Relaxed structures: CePtSi

The amount of As in CePtSi was varied, by putting it in place of one Si atom in cells of 30 and 12 atoms. In each cell the atoms and the lattice relaxed.

CePtSi (I41md), relaxed in PBEsol (our DFT code):
{"group": "I4_1md", "cell": {"a": 4.071, "c": 14.637}, "sites": [["Ce", "4a", 0, 0, 0.7515], ["Pt", "4a", 0, 0, 0.3348], ["Si", "4a", 0, 0, 0.1702]]}

CePtSi (I41md), relaxed in mBEEF (VASP):
{"group": "I4_1md", "cell": {"a": 4.094, "c": 14.522}, "sites": [["Ce", "4a", 0, 0, 0.7511], ["Pt", "4a", 0, 0, 0.3356], ["Si", "4a", 0, 0, 0.1698]]}

As substituting for Si in CePtSi (I41md), 25% As, spin-polarized, relaxed in PBEsol (our DFT code):
12
Lattice="4.0643 4.0852 0 4.0642 -4.0852 0 -2.0322 -2.0426 -7.3692" pbc="T T T"
As 0 0 -6.203
Si 4.064 0 -6.202
Pt 0.016 -2.107 -4.89
Pt 4.048 -1.979 -4.89
Ce 2.051 0.015 -3.712
Ce 6.077 -0.015 -3.712
Si 4.037 -2.099 -2.498
Si 4.091 2.099 -2.498
Pt 2.032 2.043 -1.341
Pt 2.032 -2.043 -1.229
Ce 0 0 -0.017
Ce 4.064 0 -0.038

As substituting for Si in CePtSi (I41md), 25% As, spin-polarized, relaxed in mBEEF (VASP) (doubtful):
12
Lattice="4.1293 4.1774 0 4.1338 -4.1819 0 -2.0647 -2.0887 -7.2961" pbc="T T T"
Ce 2.065 2.089 -7.284
As 0 0 -6.127
Si 4.132 -0.002 -6.137
Pt 0.022 -2.16 -4.871
Pt 4.112 -2.022 -4.871
Ce 2.086 0.015 -3.657
Ce 6.177 -0.019 -3.657
Si 4.108 -2.124 -2.471
Si 4.155 2.12 -2.471
Pt 2.065 2.089 -1.351
Pt 2.067 -2.091 -1.237
Ce 4.132 -0.002 -0.022

As substituting for Si in CePtSi (I41md), 25% As, spin-polarized, relaxed in r2SCAN (GPAW) (doubtful):
12
Lattice="4.1137 4.1476 0 4.1146 -4.1485 0 -2.0569 -2.0738 -7.4062" pbc="T T T"
As 0 0 -6.231
Si 4.114 0 -6.227
Pt 0.017 -2.142 -4.916
Pt 4.098 -2.007 -4.916
Ce 2.072 0.016 -3.731
Ce 6.157 -0.017 -3.731
Si 4.084 -2.111 -2.504
Si 4.144 2.11 -2.504
Pt 2.057 2.074 -1.364
Pt 2.057 -2.074 -1.239
Ce 0 0 -0.018
Ce 4.114 0 -0.034
